Relaxed structures: Cd2Hg2ZnS5

Biaxial strain was applied to Cd2Hg2ZnS5 in the (0001) plane. Positive strain is tensile. Indices refer to the conventional cell of the ordered crystal (R3m). The atoms and the rest of the lattice relaxed, so that the only stress is the imposed one.

Cd2Hg2ZnS5 (R3m), relaxed in HSE06:
{"group": "R3m", "cell": {"a": 4.103, "c": 50.525}, "sites": [["Cd", "3a", 0, 0, 0.003], ["Cd", "3a", 0, 0, 0.7972], ["Hg", "3a", 0, 0, 0.1993], ["Hg", "3a", 0, 0, 0.6015], ["S", "3a", 0, 0, 0.0535], ["S", "3a", 0, 0, 0.2497], ["S", "3a", 0, 0, 0.4463], ["S", "3a", 0, 0, 0.6519], ["S", "3a", 0, 0, 0.8475], ["Zn", "3a", 0, 0, 0.4]]}

Cd2Hg2ZnS5 (R3m), relaxed in PBEsol:
{"group": "R3m", "cell": {"a": 4.059, "c": 50.09}, "sites": [["Cd", "3a", 0, 0, 0.0034], ["Cd", "3a", 0, 0, 0.797], ["Hg", "3a", 0, 0, 0.1993], ["Hg", "3a", 0, 0, 0.6018], ["S", "3a", 0, 0, 0.0537], ["S", "3a", 0, 0, 0.2496], ["S", "3a", 0, 0, 0.446], ["S", "3a", 0, 0, 0.6521], ["S", "3a", 0, 0, 0.8472], ["Zn", "3a", 0, 0, 0.3998]]}

Cd2Hg2ZnS5 (R3m), relaxed in r2SCAN+D4:
{"group": "R3m", "cell": {"a": 4.074, "c": 50.428}, "sites": [["Cd", "3a", 0, 0, 0.0035], ["Cd", "3a", 0, 0, 0.797], ["Hg", "3a", 0, 0, 0.1994], ["Hg", "3a", 0, 0, 0.6019], ["S", "3a", 0, 0, 0.0537], ["S", "3a", 0, 0, 0.2495], ["S", "3a", 0, 0, 0.4458], ["S", "3a", 0, 0, 0.6522], ["S", "3a", 0, 0, 0.847], ["Zn", "3a", 0, 0, 0.3999]]}

Cd2Hg2ZnS5 (R3m), -1.5% biaxial strain in the (0001) plane, relaxed in HSE06:
{"group": "R3m", "cell": {"a": 4.041, "c": 51.138}, "sites": [["Cd", "3a", 0, 0, 0.0035], ["Cd", "3a", 0, 0, 0.7976], ["Hg", "3a", 0, 0, 0.1999], ["Hg", "3a", 0, 0, 0.6021], ["S", "3a", 0, 0, 0.0532], ["S", "3a", 0, 0, 0.2493], ["S", "3a", 0, 0, 0.4458], ["S", "3a", 0, 0, 0.6516], ["S", "3a", 0, 0, 0.8471], ["Zn", "3a", 0, 0, 0.4001]]}

Cd2Hg2ZnS5 (R3m), -1.5% biaxial strain in the (0001) plane, relaxed in PBEsol:
{"group": "R3m", "cell": {"a": 3.998, "c": 50.744}, "sites": [["Cd", "3a", 0, 0, 0.0039], ["Cd", "3a", 0, 0, 0.7974], ["Hg", "3a", 0, 0, 0.1999], ["Hg", "3a", 0, 0, 0.6024], ["S", "3a", 0, 0, 0.0534], ["S", "3a", 0, 0, 0.2492], ["S", "3a", 0, 0, 0.4455], ["S", "3a", 0, 0, 0.6518], ["S", "3a", 0, 0, 0.8467], ["Zn", "3a", 0, 0, 0.4]]}

Cd2Hg2ZnS5 (R3m), -1.5% biaxial strain in the (0001) plane, relaxed in r2SCAN:
{"group": "R3m", "cell": {"a": 4.029, "c": 51.241}, "sites": [["Cd", "3a", 0, 0, 0.2027], ["Cd", "3a", 0, 0, 0.9961], ["Hg", "3a", 0, 0, 0.3975], ["Hg", "3a", 0, 0, 0.8], ["S", "3a", 0, 0, 0.1535], ["S", "3a", 0, 0, 0.3482], ["S", "3a", 0, 0, 0.5547], ["S", "3a", 0, 0, 0.7509], ["S", "3a", 0, 0, 0.9466], ["Zn", "3a", 0, 0, 0.5999]]}

Cd2Hg2ZnS5 (R3m), -1.5% biaxial strain in the (0001) plane, relaxed in r2SCAN+D4:
{"group": "R3m", "cell": {"a": 4.012, "c": 51.102}, "sites": [["Cd", "3a", 0, 0, 0.004], ["Cd", "3a", 0, 0, 0.7973], ["Hg", "3a", 0, 0, 0.2], ["Hg", "3a", 0, 0, 0.6026], ["S", "3a", 0, 0, 0.0534], ["S", "3a", 0, 0, 0.2491], ["S", "3a", 0, 0, 0.4453], ["S", "3a", 0, 0, 0.6518], ["S", "3a", 0, 0, 0.8465], ["Zn", "3a", 0, 0, 0.4]]}

Cd2Hg2ZnS5 (R3m), -0.75% biaxial strain in the (0001) plane, relaxed in HSE06:
{"group": "R3m", "cell": {"a": 4.072, "c": 50.827}, "sites": [["Cd", "3a", 0, 0, 0.2026], ["Cd", "3a", 0, 0, 0.9967], ["Hg", "3a", 0, 0, 0.3982], ["Hg", "3a", 0, 0, 0.8004], ["S", "3a", 0, 0, 0.1527], ["S", "3a", 0, 0, 0.3483], ["S", "3a", 0, 0, 0.5539], ["S", "3a", 0, 0, 0.7505], ["S", "3a", 0, 0, 0.9467], ["Zn", "3a", 0, 0, 0.5999]]}

Cd2Hg2ZnS5 (R3m), -0.75% biaxial strain in the (0001) plane, relaxed in PBEsol:
{"group": "R3m", "cell": {"a": 4.029, "c": 50.416}, "sites": [["Cd", "3a", 0, 0, 0.2028], ["Cd", "3a", 0, 0, 0.9964], ["Hg", "3a", 0, 0, 0.3979], ["Hg", "3a", 0, 0, 0.8004], ["S", "3a", 0, 0, 0.1531], ["S", "3a", 0, 0, 0.348], ["S", "3a", 0, 0, 0.5542], ["S", "3a", 0, 0, 0.7506], ["S", "3a", 0, 0, 0.9464], ["Zn", "3a", 0, 0, 0.6001]]}

Cd2Hg2ZnS5 (R3m), -0.75% biaxial strain in the (0001) plane, relaxed in r2SCAN:
{"group": "R3m", "cell": {"a": 4.06, "c": 50.911}, "sites": [["Cd", "3a", 0, 0, 0.0037], ["Cd", "3a", 0, 0, 0.7971], ["Hg", "3a", 0, 0, 0.1997], ["Hg", "3a", 0, 0, 0.6022], ["S", "3a", 0, 0, 0.0536], ["S", "3a", 0, 0, 0.2493], ["S", "3a", 0, 0, 0.4456], ["S", "3a", 0, 0, 0.652], ["S", "3a", 0, 0, 0.8468], ["Zn", "3a", 0, 0, 0.4]]}

Cd2Hg2ZnS5 (R3m), -0.75% biaxial strain in the (0001) plane, relaxed in r2SCAN+D4:
{"group": "R3m", "cell": {"a": 4.043, "c": 50.764}, "sites": [["Cd", "3a", 0, 0, 0.2028], ["Cd", "3a", 0, 0, 0.9962], ["Hg", "3a", 0, 0, 0.3977], ["Hg", "3a", 0, 0, 0.8003], ["S", "3a", 0, 0, 0.1533], ["S", "3a", 0, 0, 0.348], ["S", "3a", 0, 0, 0.5544], ["S", "3a", 0, 0, 0.7507], ["S", "3a", 0, 0, 0.9464], ["Zn", "3a", 0, 0, 0.6]]}

Cd2Hg2ZnS5 (R3m), +0.75% biaxial strain in the (0001) plane, relaxed in HSE06:
{"group": "R3m", "cell": {"a": 4.134, "c": 50.217}, "sites": [["Cd", "3a", 0, 0, 0.203], ["Cd", "3a", 0, 0, 0.9972], ["Hg", "3a", 0, 0, 0.3988], ["Hg", "3a", 0, 0, 0.8009], ["S", "3a", 0, 0, 0.1523], ["S", "3a", 0, 0, 0.3479], ["S", "3a", 0, 0, 0.5534], ["S", "3a", 0, 0, 0.7501], ["S", "3a", 0, 0, 0.9464], ["Zn", "3a", 0, 0, 0.6001]]}

Cd2Hg2ZnS5 (R3m), +0.75% biaxial strain in the (0001) plane, relaxed in PBEsol:
{"group": "R3m", "cell": {"a": 4.09, "c": 49.766}, "sites": [["Cd", "3a", 0, 0, 0.0031], ["Cd", "3a", 0, 0, 0.7969], ["Hg", "3a", 0, 0, 0.199], ["Hg", "3a", 0, 0, 0.6015], ["S", "3a", 0, 0, 0.0539], ["S", "3a", 0, 0, 0.2498], ["S", "3a", 0, 0, 0.4463], ["S", "3a", 0, 0, 0.6523], ["S", "3a", 0, 0, 0.8474], ["Zn", "3a", 0, 0, 0.3998]]}

Cd2Hg2ZnS5 (R3m), +0.75% biaxial strain in the (0001) plane, relaxed in r2SCAN:
{"group": "R3m", "cell": {"a": 4.122, "c": 50.256}, "sites": [["Cd", "3a", 0, 0, 0.0032], ["Cd", "3a", 0, 0, 0.7968], ["Hg", "3a", 0, 0, 0.1991], ["Hg", "3a", 0, 0, 0.6016], ["S", "3a", 0, 0, 0.0539], ["S", "3a", 0, 0, 0.2498], ["S", "3a", 0, 0, 0.4462], ["S", "3a", 0, 0, 0.6524], ["S", "3a", 0, 0, 0.8473], ["Zn", "3a", 0, 0, 0.3999]]}

Cd2Hg2ZnS5 (R3m), +0.75% biaxial strain in the (0001) plane, relaxed in r2SCAN+D4:
{"group": "R3m", "cell": {"a": 4.104, "c": 50.091}, "sites": [["Cd", "3a", 0, 0, 0.0032], ["Cd", "3a", 0, 0, 0.7968], ["Hg", "3a", 0, 0, 0.1991], ["Hg", "3a", 0, 0, 0.6016], ["S", "3a", 0, 0, 0.0539], ["S", "3a", 0, 0, 0.2497], ["S", "3a", 0, 0, 0.4461], ["S", "3a", 0, 0, 0.6524], ["S", "3a", 0, 0, 0.8472], ["Zn", "3a", 0, 0, 0.3998]]}

Cd2Hg2ZnS5 (R3m), +1.5% biaxial strain in the (0001) plane, relaxed in HSE06:
{"group": "R3m", "cell": {"a": 4.164, "c": 49.919}, "sites": [["Cd", "3a", 0, 0, 0.2031], ["Cd", "3a", 0, 0, 0.9974], ["Hg", "3a", 0, 0, 0.399], ["Hg", "3a", 0, 0, 0.8012], ["S", "3a", 0, 0, 0.1521], ["S", "3a", 0, 0, 0.3478], ["S", "3a", 0, 0, 0.5532], ["S", "3a", 0, 0, 0.75], ["S", "3a", 0, 0, 0.9462], ["Zn", "3a", 0, 0, 0.6001]]}

Cd2Hg2ZnS5 (R3m), +1.5% biaxial strain in the (0001) plane, relaxed in PBEsol:
{"group": "R3m", "cell": {"a": 4.12, "c": 49.447}, "sites": [["Cd", "3a", 0, 0, 0.0029], ["Cd", "3a", 0, 0, 0.7967], ["Hg", "3a", 0, 0, 0.1988], ["Hg", "3a", 0, 0, 0.6012], ["S", "3a", 0, 0, 0.054], ["S", "3a", 0, 0, 0.25], ["S", "3a", 0, 0, 0.4466], ["S", "3a", 0, 0, 0.6525], ["S", "3a", 0, 0, 0.8476], ["Zn", "3a", 0, 0, 0.3997]]}

Cd2Hg2ZnS5 (R3m), +1.5% biaxial strain in the (0001) plane, relaxed in r2SCAN:
{"group": "R3m", "cell": {"a": 4.152, "c": 49.933}, "sites": [["Cd", "3a", 0, 0, 0.0029], ["Cd", "3a", 0, 0, 0.7966], ["Hg", "3a", 0, 0, 0.1988], ["Hg", "3a", 0, 0, 0.6013], ["S", "3a", 0, 0, 0.054], ["S", "3a", 0, 0, 0.25], ["S", "3a", 0, 0, 0.4465], ["S", "3a", 0, 0, 0.6525], ["S", "3a", 0, 0, 0.8475], ["Zn", "3a", 0, 0, 0.3999]]}

Cd2Hg2ZnS5 (R3m), +1.5% biaxial strain in the (0001) plane, relaxed in r2SCAN+D4:
{"group": "R3m", "cell": {"a": 4.135, "c": 49.757}, "sites": [["Cd", "3a", 0, 0, 0.2034], ["Cd", "3a", 0, 0, 0.997], ["Hg", "3a", 0, 0, 0.3987], ["Hg", "3a", 0, 0, 0.8012], ["S", "3a", 0, 0, 0.1525], ["S", "3a", 0, 0, 0.3474], ["S", "3a", 0, 0, 0.5536], ["S", "3a", 0, 0, 0.7501], ["S", "3a", 0, 0, 0.9459], ["Zn", "3a", 0, 0, 0.6002]]}

Cd2Hg2ZnS5 (R3m), +1.5% biaxial strain in the (0001) plane, other dimensions held, relaxed in HSE06:
{"group": "R3m", "cell": {"a": 4.164, "c": 50.52}, "sites": [["Cd", "3a", 0, 0, 0.2029], ["Cd", "3a", 0, 0, 0.9973], ["Hg", "3a", 0, 0, 0.3988], ["Hg", "3a", 0, 0, 0.8009], ["S", "3a", 0, 0, 0.1522], ["S", "3a", 0, 0, 0.3479], ["S", "3a", 0, 0, 0.5533], ["S", "3a", 0, 0, 0.7501], ["S", "3a", 0, 0, 0.9464], ["Zn", "3a", 0, 0, 0.5999]]}

Cd2Hg2ZnS5 (R3m), +1.5% biaxial strain in the (0001) plane, other dimensions held, relaxed in PBEsol:
{"group": "R3m", "cell": {"a": 4.12, "c": 50.09}, "sites": [["Cd", "3a", 0, 0, 0.003], ["Cd", "3a", 0, 0, 0.7969], ["Hg", "3a", 0, 0, 0.199], ["Hg", "3a", 0, 0, 0.6014], ["S", "3a", 0, 0, 0.0538], ["S", "3a", 0, 0, 0.2498], ["S", "3a", 0, 0, 0.4464], ["S", "3a", 0, 0, 0.6523], ["S", "3a", 0, 0, 0.8475], ["Zn", "3a", 0, 0, 0.3999]]}

Cd2Hg2ZnS5 (R3m), +1.5% biaxial strain in the (0001) plane, other dimensions held, relaxed in r2SCAN:
{"group": "R3m", "cell": {"a": 4.152, "c": 50.582}, "sites": [["Cd", "3a", 0, 0, 0.0031], ["Cd", "3a", 0, 0, 0.7968], ["Hg", "3a", 0, 0, 0.1991], ["Hg", "3a", 0, 0, 0.6015], ["S", "3a", 0, 0, 0.0538], ["S", "3a", 0, 0, 0.2498], ["S", "3a", 0, 0, 0.4463], ["S", "3a", 0, 0, 0.6523], ["S", "3a", 0, 0, 0.8473], ["Zn", "3a", 0, 0, 0.4]]}

Cd2Hg2ZnS5 (R3m), +1.5% biaxial strain in the (0001) plane, other dimensions held, relaxed in r2SCAN+D4:
{"group": "R3m", "cell": {"a": 4.135, "c": 50.426}, "sites": [["Cd", "3a", 0, 0, 0.2032], ["Cd", "3a", 0, 0, 0.9969], ["Hg", "3a", 0, 0, 0.3984], ["Hg", "3a", 0, 0, 0.8009], ["S", "3a", 0, 0, 0.1527], ["S", "3a", 0, 0, 0.3477], ["S", "3a", 0, 0, 0.5538], ["S", "3a", 0, 0, 0.7502], ["S", "3a", 0, 0, 0.9462], ["Zn", "3a", 0, 0, 0.6]]}
